Relaxed structures: Pb2HfZrO6

In Pb2HfZrO6, every Zr atom was replaced by Ti, Nb, Sn or Ta. Each began in the structure of Pb2HfZrO6, and the atoms and the lattice relaxed within its symmetry.

Pb2HfTiO6 (P4/mmm), held on the lattice of Pb2HfZrO6, relaxed in PBEsol (VASP):
{"group": "P4/mmm", "cell": {"a": 4.125, "c": 8.252}, "sites": [["Hf", "1b", 0, 0, 0.5], ["O", "2e", 0, 0.5, 0.5], ["O", "2f", 0, 0.5, 0], ["O", "2g", 0, 0, 0.2385], ["Pb", "2h", 0.5, 0.5, 0.2356], ["Ti", "1a", 0, 0, 0]]}
